Relaxed structures: SiO2

The amount of Au in SiO2 was varied, by putting it in place of one Si atom in cells of 48, 24 and 12 atoms. In each cell the atoms and the lattice relaxed.

Au substituting for Si in SiO2 (P41212), 6.25% Au, spin-polarized, relaxed in r2SCAN (our DFT code):
{"group": "C2", "cell": {"a": 14.472, "b": 13.094, "c": 10.238, "beta": 134.92}, "sites": [["Au", "2a", 0, 0.1241, 0], ["O", "4c", 0.0487, 0.137, 0.2295], ["O", "4c", 0.0556, 0.6938, 0.1769], ["O", "4c", 0.0666, 0.6743, 0.4517], ["O", "4c", 0.0729, 0.2176, 0.4737], ["O", "4c", 0.0926, 0.8504, 0.3628], ["O", "4c", 0.0992, 0.5305, 0.6715], ["O", "4c", 0.1066, 0.2962, 0.8639], ["O", "4c", 0.1145, 0.0738, 0.6809], ["O", "4c", 0.1212, 0.5625, 0.0651], ["O", "4c", 0.1385, 0.7542, 0.8686], ["O", "4c", 0.1474, 0.3313, 0.358], ["O", "4c", 0.1809, 0.1112, 0.1322], ["O", "4c", 0.2107, 0.9171, 0.0634], ["O", "4c", 0.2359, 0.9972, 0.5971], ["O", "4c", 0.2375, 0.9013, 0.8297], ["O", "4c", 0.2415, 0.9515, 0.3484], ["Si", "2a", 0, 0.6281, 0], ["Si", "2b", 0, 0.1412, 0.5], ["Si", "2b", 0, 0.6069, 0.5], ["Si", "4c", 0.0183, 0.7422, 0.2799], ["Si", "4c", 0.0388, 0.2485, 0.2923], ["Si", "4c", 0.2316, 0.9069, 0.4856], ["Si", "4c", 0.2415, 0.0097, 0.7598], ["Si", "4c", 0.2466, 0.4997, 0.7849], ["Si", "4c", 0.2478, 0.8429, 0.9782]]}

Au substituting for Si in SiO2 (P41212), 6.25% Au, spin-polarized, relaxed in PBEsol (our DFT code):
{"group": "C2", "cell": {"a": 14.545, "b": 13.23, "c": 10.292, "beta": 134.88}, "sites": [["Au", "2a", 0, 0.1232, 0], ["O", "4c", 0.0418, 0.1357, 0.2233], ["O", "4c", 0.0555, 0.6957, 0.1766], ["O", "4c", 0.0654, 0.6746, 0.4499], ["O", "4c", 0.072, 0.2153, 0.4722], ["O", "4c", 0.0963, 0.8495, 0.3682], ["O", "4c", 0.0997, 0.5317, 0.671], ["O", "4c", 0.1091, 0.296, 0.8622], ["O", "4c", 0.1151, 0.0724, 0.6798], ["O", "4c", 0.1211, 0.5654, 0.0647], ["O", "4c", 0.1372, 0.7579, 0.8671], ["O", "4c", 0.144, 0.3287, 0.3532], ["O", "4c", 0.1815, 0.1108, 0.1398], ["O", "4c", 0.2102, 0.9182, 0.0663], ["O", "4c", 0.2405, 0.9947, 0.6027], ["O", "4c", 0.2414, 0.9038, 0.8371], ["O", "4c", 0.2457, 0.9497, 0.3552], ["Si", "2a", 0, 0.6304, 0], ["Si", "2b", 0, 0.1394, 0.5], ["Si", "2b", 0, 0.6078, 0.5], ["Si", "4c", 0.0189, 0.7434, 0.2806], ["Si", "4c", 0.0352, 0.2468, 0.289], ["Si", "4c", 0.2358, 0.9044, 0.4916], ["Si", "4c", 0.2437, 0.0101, 0.7623], ["Si", "4c", 0.246, 0.4999, 0.7805], ["Si", "4c", 0.2473, 0.8452, 0.9808]]}

Au substituting for Si in SiO2 (P41212), 12.5% Au, spin-polarized, relaxed in r2SCAN (our DFT code):
{"group": "C2", "cell": {"a": 16.184, "b": 7.675, "c": 6.119, "beta": 112.03}, "sites": [["Au", "2a", 0, 0.2225, 0], ["O", "4c", 0.0481, 0.5985, 0.3714], ["O", "4c", 0.0718, 0.8447, 0.6941], ["O", "4c", 0.0888, 0.404, 0.0587], ["O", "4c", 0.0909, 0.0416, 0.0722], ["O", "4c", 0.15, 0.151, 0.7445], ["O", "4c", 0.1859, 0.6703, 0.2629], ["O", "4c", 0.19, 0.3948, 0.5119], ["O", "4c", 0.2317, 0.8973, 0.0237], ["Si", "2b", 0, 0.723, 0.5], ["Si", "4c", 0.1268, 0.5163, 0.3032], ["Si", "4c", 0.1345, 0.982, 0.882], ["Si", "4c", 0.2297, 0.2766, 0.7428]]}

Au substituting for Si in SiO2 (P41212), 12.5% Au, spin-polarized, relaxed in PBEsol (our DFT code):
{"group": "C2", "cell": {"a": 16.252, "b": 7.689, "c": 6.188, "beta": 112.23}, "sites": [["Au", "2a", 0, 0.2232, 0], ["O", "4c", 0.0482, 0.5986, 0.3732], ["O", "4c", 0.0715, 0.8455, 0.6945], ["O", "4c", 0.0885, 0.4041, 0.0602], ["O", "4c", 0.0903, 0.0426, 0.0714], ["O", "4c", 0.1502, 0.1513, 0.7456], ["O", "4c", 0.1856, 0.6695, 0.2641], ["O", "4c", 0.19, 0.3935, 0.5123], ["O", "4c", 0.2312, 0.8975, 0.0256], ["Si", "2b", 0, 0.7237, 0.5], ["Si", "4c", 0.1265, 0.5152, 0.3047], ["Si", "4c", 0.134, 0.983, 0.883], ["Si", "4c", 0.2302, 0.2758, 0.7428]]}

Au substituting for Si in SiO2 (P41212), 25% Au, spin-polarized, relaxed in r2SCAN (our DFT code):
12
Lattice="4.7035 0.9022 0.0689 0.9022 4.7035 -0.0689 0.1227 -0.1227 7.6958" pbc="T T T"
Au 1.193 1.193 0
O 1.423 4.556 1.186
O 2.399 1.99 1.294
Si 2.188 3.413 2.067
O 3.65 3.905 2.529
O 1.315 3.199 3.416
Si 4.466 4.344 3.848
O 3.321 1.192 4.28
O 4.028 3.527 5.167
Si 3.536 2.066 5.629
O 2.112 2.276 6.402
O 4.678 1.3 6.51

Au substituting for Si in SiO2 (P41212), 25% Au, spin-polarized, relaxed in PBEsol (our DFT code):
12
Lattice="4.7205 0.8842 0.0532 0.8842 4.7205 -0.0532 0.0916 -0.0916 7.7296" pbc="T T T"
Au 1.197 1.197 0
O 1.379 4.61 1.211
O 2.373 2.017 1.301
Si 2.148 3.446 2.076
O 3.623 3.93 2.536
O 1.282 3.223 3.438
Si 4.446 4.354 3.865
O 3.315 1.191 4.292
O 4.022 3.531 5.193
Si 3.538 2.057 5.654
O 2.108 2.281 6.429
O 4.701 1.287 6.518

Au substituting for Si in SiO2 (P41212), 25% Au, spin-polarized, relaxed in AM05 (VASP):
12
Lattice="4.7716 0.8647 0.0279 0.8647 4.7716 -0.0279 0.0404 -0.0404 7.8513" pbc="T T T"
Au 1.226 1.226 0
O 2.331 2.123 1.316
O 1.343 4.73 1.254
Si 2.084 3.539 2.112
O 3.544 4.018 2.617
O 1.191 3.286 3.449
Si 4.423 4.383 3.926
O 3.326 1.151 4.402
O 4.058 3.504 5.235
Si 3.579 2.044 5.74
O 2.163 2.291 6.535
O 4.77 1.302 6.598
